Mg4Rh6Co3Pd (P63/mmc)

The starting structure is that of Mg5Pd2 (P63/mmc), with the Pd on one of its sites replaced by Co, and the Mg on one of its sites replaced by Rh.

Method
VASP relaxed the atoms and the lattice in PBE, with PBE PAW potentials (Mg, Co, Rh_pv, Pd), a 520 eV cutoff, Gaussian smearing of 0.1 eV and 4×4×4 k-points along the computed cell's own vectors. The spins are collinear and spin–orbit coupling is left out, so no moment has an orbital part. An atom's moment is the part within a sphere round it, so the atoms' moments needn't add up to the cell's. In a test, such moments on V to Ni lay typically 0.2 to 0.4 μB from measured ordered moments. In a test, a search of spin orders like the one below ended with antiparallel spins for three in four known antiferromagnets, and with parallel ones for seven in eight ferromagnets.

Computing times, on virtual CPUs of a shared Intel Xeon server
Method | k-points | Work | Runs | Total CPU time
PBE (VASP) | 4×4×4 | 1 cell of 28 atoms, relaxed | 5 | 7.8 h
A total includes any relaxation, mostly from another method's geometry, and further runs for band edges, spin states, other properties or references, whose cells and meshes can differ.

The PBE formation energy is against the pure elements, each relaxed by the same method, and has no fitted corrections. In a test on known compounds, such values lay typically 0.05 eV per atom from measured enthalpies, and over 0.18 in one case of ten. It doesn't show whether the crystal is stable against other compounds.

Structure
The crystal is hexagonal (P63/mmc). Its 28-atom cell in fractional coordinates:
a, b, c = 8.244, 8.244, 7.447 Å; α, β, γ = 90°, 90°, 120°
Mg 0 0 0
Mg 0 0 0.5
Mg 0.4675 0.935 0.25
Mg 0.5325 0.4675 0.75
Mg 0.935 0.4675 0.75
Mg 0.065 0.5325 0.25
Mg 0.4675 0.5325 0.25
Mg 0.5325 0.065 0.75
Co 0.1146 0.2293 0.25
Co 0.8854 0.1146 0.75
Co 0.2293 0.1146 0.75
Co 0.7707 0.8854 0.25
Co 0.1146 0.8854 0.25
Co 0.8854 0.7707 0.75
Rh 0.1807 0.3615 0.9386
Rh 0.8193 0.1807 0.4386
Rh 0.3615 0.1807 0.4386
Rh 0.6385 0.8193 0.9386
Rh 0.1807 0.8193 0.9386
Rh 0.8193 0.6385 0.0614
Rh 0.8193 0.1807 0.0614
Rh 0.8193 0.6385 0.4386
Rh 0.3615 0.1807 0.0614
Rh 0.6385 0.8193 0.5614
Rh 0.1807 0.3615 0.5614
Rh 0.1807 0.8193 0.5614
Pd 0.3333 0.6667 0.75
Pd 0.6667 0.3333 0.25

Spin moments in μB, in the same order of atoms:
PBE: −0.02 −0.02 −0.02 −0.02 −0.02 −0.02 −0.02 −0.02 1.69 1.69 1.69 1.69 1.69 1.69 0.70 0.70 0.70 0.70 0.70 0.70 0.70 0.70 0.70 0.70 0.70 0.70 0.31 0.31

Results
Property | Method and value
Net spin moment of the 28-atom cell | PBE gives 18.51 μB
Formation energy | PBE gives 0.018 eV/atom
Volume | PBE gives 15.65 Å³ per atom

In PBE the state given has parallel spins, and no gap or one of under 0.1 eV. Its spins started with sizes of 2.5 μB on Co. The crystal was first relaxed from a start with parallel spins, and two other patterns of signs were then tried at that geometry. The first state is the one given. The nearest other had antiparallel spins that cancel, and lay 124 meV per atom of Co above it. An order that wasn't tried may lie lower. The relaxation kept the symmetry of the atoms and their starting spins. Any distortions of under 0.02 Å were then averaged out.